Relaxed structures: Mg2CrMoO8

A uniaxial stress strained Mg2CrMoO8 along [100]. Positive strain is tensile. Indices refer to the conventional cell of the ordered crystal (Amm2). The atoms and the rest of the lattice relaxed, so that the only stress is the imposed one.

Mg2CrMoO8 (Amm2), -0.75% uniaxial strain along [100], relaxed in PBEsol (GPAW):
{"group": "Amm2", "cell": {"a": 6.314, "b": 5.626, "c": 8.469}, "sites": [["Cr", "2b", 0.5, 0, 0.6416], ["Mg", "4c", 0.2529, 0, 0.0008], ["Mo", "2a", 0, 0, 0.358], ["O", "4c", 0.2221, 0, 0.2399], ["O", "4c", 0.2929, 0, 0.7537], ["O", "4d", 0, 0.2372, 0.9778], ["O", "4e", 0.5, 0.2468, 0.528]]}

Mg2CrMoO8 (Amm2), -1.5% uniaxial strain along [100], relaxed in PBEsol (GPAW):
{"group": "Amm2", "cell": {"a": 6.266, "b": 5.634, "c": 8.479}, "sites": [["Cr", "2b", 0.5, 0, 0.6414], ["Mg", "4c", 0.2529, 0, 0.0009], ["Mo", "2a", 0, 0, 0.3582], ["O", "4c", 0.2235, 0, 0.24], ["O", "4c", 0.2916, 0, 0.7535], ["O", "4d", 0, 0.2376, 0.9779], ["O", "4e", 0.5, 0.2464, 0.5278]]}

Mg2CrMoO8 (Amm2), -2.25% uniaxial strain along [100], relaxed in PBEsol (GPAW):
{"group": "Amm2", "cell": {"a": 6.219, "b": 5.643, "c": 8.49}, "sites": [["Cr", "2b", 0.5, 0, 0.6413], ["Mg", "4c", 0.2529, 0, 0.001], ["Mo", "2a", 0, 0, 0.3585], ["O", "4c", 0.2249, 0, 0.2402], ["O", "4c", 0.2901, 0, 0.7533], ["O", "4d", 0, 0.238, 0.9781], ["O", "4e", 0.5, 0.2459, 0.5276]]}

Mg2CrMoO8 (Amm2), -2.25% uniaxial strain along [100], other dimensions held, relaxed in PBEsol (GPAW):
{"group": "Amm2", "cell": {"a": 6.219, "b": 5.618, "c": 8.459}, "sites": [["Cr", "2b", 0.5, 0, 0.6409], ["Mg", "4c", 0.2531, 0, 0.001], ["Mo", "2a", 0, 0, 0.3587], ["O", "4c", 0.2255, 0, 0.2406], ["O", "4c", 0.2898, 0, 0.7529], ["O", "4d", 0, 0.2377, 0.9792], ["O", "4e", 0.5, 0.2463, 0.5265]]}
